Orthorhombic MgNi2Mn2O8 from first principles

The starting structure is that of Mg3V2O8 (Cmce), with the Mg on one of its sites replaced by Ni, and V replaced by Mn.

Method
VASP relaxed the atoms and the lattice in PBE+U, with PBE PAW potentials (O, Mg, Mn_pv, Ni_pv), a 520 eV cutoff, Gaussian smearing of 0.05 eV, U = 3.9 eV on Mn d, U = 6.2 eV on Ni d and 4×4×3 k-points along the computed cell's own vectors. r2SCAN was run once at that geometry, with no U, from the same starting spins. The spins are collinear and spin–orbit coupling is left out, so no moment has an orbital part. An atom's moment is the part within a sphere round it, so the atoms' moments needn't add up to the cell's. In a test, such moments on V to Ni lay typically 0.2 to 0.4 μB from measured ordered moments. In a test, a search of spin orders like the one below ended with antiparallel spins for three in four known antiferromagnets, and with parallel ones for seven in eight ferromagnets.

Computing times, on virtual CPUs of a shared server
Method | k-points | Work | Runs | Total CPU time
PBE+U (VASP) | 4×4×3 | 1 cell of 26 atoms, relaxed | 14 | 9 h
r2SCAN (VASP) | 4×4×3 | 1 cell of 26 atoms, fixed geometry | 1 | 81 min
A total includes any relaxation, mostly from another method's geometry, and further runs for band edges, spin states, other properties or references, whose cells and meshes can differ.

The PBE+U formation energy is against the pure elements, each relaxed by the same method but with no U on Mn or Ni. It includes the fitted corrections of Wang et al. (2021) that the Materials Project uses: −0.687 eV for each O, −1.668 eV for each Mn and −2.541 eV for each Ni. In a test on known compounds, such values lay typically 0.05 eV per atom from measured enthalpies, and over 0.18 in one case of ten. It doesn't show whether the crystal is stable against other compounds.

Results
Property | Method and value
Net spin moment of the 26-atom cell | PBE+U gives 0.00 μB, r2SCAN gives 0.00 μB
Formation energy | PBE+U gives −1.571 eV/atom
Volume | PBE+U gives 10.90 Å³ per atom

In PBE+U the state given has antiparallel spins that cancel, and a gap at the computed k-points. Its spins started with sizes of 5 μB on Mn and 3 μB on Ni. The crystal was first relaxed from a start with parallel spins, and two other patterns of signs were then tried at that geometry. The lower lay 8 meV per atom of Mn or Ni below the first state, so it was relaxed in its turn and is the one given. The first had parallel spins, with a net moment of 16.00 μB for this cell. So small a difference leaves the true order open. The relaxation kept the symmetry of the atoms and their starting spins. Any distortions of under 0.02 Å were then averaged out.

Structure
The crystal is orthorhombic, Cmce (No. 64), with a = 6.013 Å, b = 11.428 Å, c = 8.248 Å. These and the sites are of the conventional cell, and the computed one has 26 atoms.

Element | Site | Position | Spin moment in PBE+U (μB) | Spin moment in r2SCAN (μB)
O | 16g | 0.2698, 0.3805, 0.0003 | −0.02 | 0.01
O | 8f | 0, 0.4988, 0.2474 | −0.05 | −0.06
O | 8f | 0, 0.2504, 0.2294 | −0.06 | −0.06
Mg | 4b | 0, 0, 1/2 | 0.01 | 0.01
Mn | 8f | 0, 0.1240, 0.1203 | 1.86 | 1.64
Ni | 8e | 1/4, 0.3690, 1/4 | −1.75 | −1.59